Relaxed structures: FeCr2S4

Films of FeCr2S4 with (001) faces were cut to different thicknesses. Each has the bulk's composition, and bare surfaces. The in-plane lattice was held at the bulk's, and all atoms relaxed.

FeCr2S4 (C2/m), relaxed in r2SCAN:
{"group": "C2/m", "cell": {"a": 11.66, "b": 3.168, "c": 5.696, "beta": 115.57}, "sites": [["Cr", "4i", 0.2392, 0.5, 0.685], ["Fe", "2a", 0, 0, 0], ["S", "4i", 0.1047, 0, 0.4379], ["S", "4i", 0.1356, 0.5, 0.9773]]}

The (001) surface of FeCr2S4 (C2/m), 5.1 Å film, relaxed in r2SCAN:
7
Lattice="3.1677 0 0 -1.5838 5.8299 0 0 0 17.4439" pbc="T T F"
S 1.584 2.487 6.603
S 0 4.74 7.809
Cr 1.584 1.079 8.194
Fe 1.584 3.386 8.722
Cr 1.584 5.693 9.25
S 0 2.032 9.635
S 1.584 4.285 10.841

The (001) surface of FeCr2S4 (C2/m), 5.1 Å film, relaxed in PBEsol:
7
Lattice="3.1015 0 0 -1.5507 5.7165 0 0 0 17.4439" pbc="T T F"
S 1.551 2.497 6.599
S 0 4.628 7.805
Cr 1.551 1.066 8.179
Fe 1.551 3.32 8.722
Cr 1.551 5.574 9.265
S 0 2.012 9.639
S 1.551 4.143 10.845

The (001) surface of FeCr2S4 (C2/m), 10.2 Å film, spin-polarized, relaxed in r2SCAN:
14
Lattice="3.1677 0 0 -1.5838 5.8299 0 0 0 22.5356" pbc="T T F"
S 1.584 3.418 6.27
Cr 1.584 1.307 7.055
S 0 5.141 8.363
Fe 1.584 3.543 8.524
S 0 2.001 8.695
Cr 0 0.04 10.073
S 1.584 3.673 10.892
S 1.584 0.655 11.644
Cr 0 4.288 12.462
S 0 2.327 13.84
Fe 1.584 0.785 14.012
S 1.584 5.017 14.172
Cr 1.584 3.021 15.481
S 1.584 0.909 16.266

The (001) surface of FeCr2S4 (C2/m), 10.2 Å film, spin-polarized, relaxed in PBEsol:
14
Lattice="3.1015 0 0 -1.5507 5.7165 0 0 0 22.5356" pbc="T T F"
S 1.551 3.179 6.482
Cr 1.551 1.176 7.322
S 0 4.876 8.538
Fe 1.551 3.385 8.733
S 0 1.692 8.879
Cr 1.551 5.555 10.318
S 1.551 3.438 10.959
S 1.551 0.805 11.577
Cr 0 4.405 12.217
S 0 2.552 13.657
Fe 1.551 0.858 13.803
S 1.551 5.084 13.998
Cr 1.551 3.067 15.213
S 1.551 1.064 16.053

The (001) surface of FeCr2S4 (C2/m), 15.3 Å film, spin-polarized, relaxed in r2SCAN:
21
Lattice="3.1677 0 0 -1.5838 5.8299 0 0 0 27.6273" pbc="T T F"
S 1.584 3.559 5.999
Cr 1.584 1.455 6.799
S 0 5.28 8.089
Fe 1.584 3.69 8.25
S 0 2.144 8.436
Cr 0 0.179 9.814
S 1.584 3.82 10.631
S 1.584 0.809 11.373
Cr 0 4.437 12.193
S 0 2.551 13.708
Fe 1.584 0.942 13.814
S 1.584 5.162 13.919
Cr 1.584 3.277 15.434
S 1.584 1.075 16.254
S 0 3.893 16.997
Cr 0 1.705 17.814
S 1.584 5.57 19.191
Fe 0 4.023 19.378
S 1.584 2.434 19.539
Cr 1.584 0.429 20.828
S 0 4.155 21.629

The (001) surface of FeCr2S4 (C2/m), 15.3 Å film, spin-polarized, relaxed in PBEsol (doubtful):
21
Lattice="3.1015 0 0 -1.5507 5.7165 0 0 0 27.6273" pbc="T T F"
S 1.551 3.171 6.466
Cr 1.551 1.175 7.318
S 0 4.875 8.528
Fe 1.551 3.381 8.718
S 0 1.691 8.87
Cr 1.551 5.552 10.307
S 1.551 3.429 10.935
S 1.551 0.808 11.574
Cr 0 4.394 12.206
S 0 2.564 13.703
Fe 1.551 0.924 13.814
S 1.551 5 13.924
Cr 1.551 3.169 15.421
S 1.551 1.039 16.054
S 0 4.134 16.692
Cr 0 2.012 17.32
S 0 0.156 18.758
Fe 0 4.183 18.909
S 1.551 2.688 19.099
Cr 1.551 0.672 20.309
S 0 4.392 21.161
